Relaxed structures: Rh4CuAl3

In Rh4CuAl3, one Cu atom in 4 was replaced by Li or Ni. All runs used one cell of 32 atoms, in which the atoms and the lattice relaxed.

Rh4CuAl3 (Pmmm), relaxed in r2SCAN+rVV10:
{"group": "Pmmm", "cell": {"a": 2.963, "b": 4.179, "c": 8.364}, "sites": [["Al", "1h", 0.5, 0.5, 0.5], ["Al", "2s", 0.5, 0, 0.2443], ["Cu", "1f", 0.5, 0.5, 0], ["Rh", "1a", 0, 0, 0], ["Rh", "1c", 0, 0, 0.5], ["Rh", "2r", 0, 0.5, 0.2546]]}

Rh4CuAl3 (Pmmm), relaxed in HSE06:
{"group": "Pmmm", "cell": {"a": 2.968, "b": 4.189, "c": 8.354}, "sites": [["Al", "1h", 0.5, 0.5, 0.5], ["Al", "2s", 0.5, 0, 0.2426], ["Cu", "1f", 0.5, 0.5, 0], ["Rh", "1a", 0, 0, 0], ["Rh", "1c", 0, 0, 0.5], ["Rh", "2r", 0, 0.5, 0.257]]}

Li substituting for Cu in Rh4CuAl3 (Pmmm), 1 in 4, relaxed in r2SCAN:
{"group": "Fmmm", "cell": {"a": 8.383, "b": 11.875, "c": 16.745}, "sites": [["Al", "8c", 0, 0.25, 0.25], ["Al", "8i", 0, 0, 0.2499], ["Al", "16j", 0.25, 0.25, 0.122], ["Al", "16n", 0.2495, 0, 0.1219], ["Cu", "4b", 0, 0, 0.5], ["Cu", "8h", 0, 0.2486, 0], ["Li", "4a", 0, 0, 0], ["Rh", "16k", 0.25, 0.125, 0.25], ["Rh", "16m", 0, 0.125, 0.1273], ["Rh", "16m", 0, 0.1251, 0.3726], ["Rh", "16o", 0.2483, 0.1251, 0.5]]}

Li substituting for Cu in Rh4CuAl3 (Pmmm), 1 in 4, relaxed in PBEsol:
{"group": "Fmmm", "cell": {"a": 8.357, "b": 11.851, "c": 16.707}, "sites": [["Al", "8c", 0, 0.25, 0.25], ["Al", "8i", 0, 0, 0.2499], ["Al", "16j", 0.25, 0.25, 0.1219], ["Al", "16n", 0.2494, 0, 0.1217], ["Cu", "4b", 0, 0, 0.5], ["Cu", "8h", 0, 0.2485, 0], ["Li", "4a", 0, 0, 0], ["Rh", "16k", 0.25, 0.125, 0.25], ["Rh", "16m", 0, 0.125, 0.1271], ["Rh", "16m", 0, 0.1251, 0.3729], ["Rh", "16o", 0.2481, 0.1252, 0.5]]}

Li substituting for Cu in Rh4CuAl3 (Pmmm), 1 in 4, relaxed in r2SCAN+rVV10:
{"group": "Fmmm", "cell": {"a": 8.36, "b": 11.846, "c": 16.701}, "sites": [["Al", "8c", 0, 0.25, 0.25], ["Al", "8i", 0, 0, 0.2499], ["Al", "16j", 0.25, 0.25, 0.122], ["Al", "16n", 0.2495, 0, 0.1219], ["Cu", "4b", 0, 0, 0.5], ["Cu", "8h", 0, 0.2487, 0], ["Li", "4a", 0, 0, 0], ["Rh", "16k", 0.25, 0.125, 0.25], ["Rh", "16m", 0, 0.125, 0.1271], ["Rh", "16m", 0, 0.1251, 0.3728], ["Rh", "16o", 0.2484, 0.1251, 0.5]]}

Li substituting for Cu in Rh4CuAl3 (Pmmm), 1 in 4, relaxed in HSE06:
{"group": "Fmmm", "cell": {"a": 8.373, "b": 11.858, "c": 16.689}, "sites": [["Al", "8c", 0, 0.25, 0.25], ["Al", "8i", 0, 0, 0.2498], ["Al", "16j", 0.25, 0.25, 0.1211], ["Al", "16n", 0.2495, 0, 0.1212], ["Cu", "4b", 0, 0, 0.5], ["Cu", "8h", 0, 0.2495, 0], ["Li", "4a", 0, 0, 0], ["Rh", "16k", 0.25, 0.125, 0.25], ["Rh", "16m", 0, 0.1247, 0.1281], ["Rh", "16m", 0, 0.1251, 0.3716], ["Rh", "16o", 0.2496, 0.1247, 0.5]]}

Ni substituting for Cu in Rh4CuAl3 (Pmmm), 1 in 4, relaxed in r2SCAN:
{"group": "Fmmm", "cell": {"a": 8.368, "b": 11.875, "c": 16.773}, "sites": [["Al", "8c", 0, 0.25, 0.25], ["Al", "8i", 0, 0, 0.2498], ["Al", "16j", 0.25, 0.25, 0.122], ["Al", "16n", 0.2496, 0, 0.1223], ["Cu", "4b", 0, 0, 0.5], ["Cu", "8h", 0, 0.2485, 0.5], ["Ni", "4a", 0, 0, 0], ["Rh", "16k", 0.25, 0.1251, 0.25], ["Rh", "16m", 0, 0.1248, 0.1268], ["Rh", "16m", 0, 0.1249, 0.3725], ["Rh", "16o", 0.247, 0.1241, 0]]}

Ni substituting for Cu in Rh4CuAl3 (Pmmm), 1 in 4, relaxed in PBEsol:
{"group": "Fmmm", "cell": {"a": 8.344, "b": 11.852, "c": 16.731}, "sites": [["Al", "8c", 0, 0.25, 0.25], ["Al", "8i", 0, 0, 0.2498], ["Al", "16j", 0.25, 0.25, 0.1219], ["Al", "16n", 0.2496, 0, 0.1222], ["Cu", "4b", 0, 0, 0.5], ["Cu", "8h", 0, 0.2487, 0.5], ["Ni", "4a", 0, 0, 0], ["Rh", "16k", 0.25, 0.1251, 0.25], ["Rh", "16m", 0, 0.1247, 0.1265], ["Rh", "16m", 0, 0.1249, 0.3728], ["Rh", "16o", 0.2473, 0.1242, 0]]}

Ni substituting for Cu in Rh4CuAl3 (Pmmm), 1 in 4, relaxed in r2SCAN+rVV10:
{"group": "Fmmm", "cell": {"a": 8.345, "b": 11.846, "c": 16.729}, "sites": [["Al", "8c", 0, 0.25, 0.25], ["Al", "8i", 0, 0, 0.2498], ["Al", "16j", 0.25, 0.25, 0.122], ["Al", "16n", 0.2496, 0, 0.1223], ["Cu", "4b", 0, 0, 0.5], ["Cu", "8h", 0, 0.2485, 0.5], ["Ni", "4a", 0, 0, 0], ["Rh", "16k", 0.25, 0.1251, 0.25], ["Rh", "16m", 0, 0.1248, 0.1267], ["Rh", "16m", 0, 0.1249, 0.3726], ["Rh", "16o", 0.2471, 0.1242, 0]]}

Ni substituting for Cu in Rh4CuAl3 (Pmmm), 1 in 4, relaxed in HSE06:
{"group": "Fmmm", "cell": {"a": 8.352, "b": 11.854, "c": 16.734}, "sites": [["Al", "8c", 0, 0.25, 0.25], ["Al", "8i", 0, 0, 0.2495], ["Al", "16j", 0.25, 0.25, 0.1211], ["Al", "16n", 0.2495, 0, 0.122], ["Cu", "4b", 0, 0, 0.5], ["Cu", "8h", 0, 0.2473, 0.5], ["Ni", "4a", 0, 0, 0], ["Rh", "16k", 0.25, 0.1253, 0.25], ["Rh", "16m", 0, 0.1246, 0.3713], ["Rh", "16m", 0, 0.1252, 0.1279], ["Rh", "16o", 0.2455, 0.1235, 0]]}
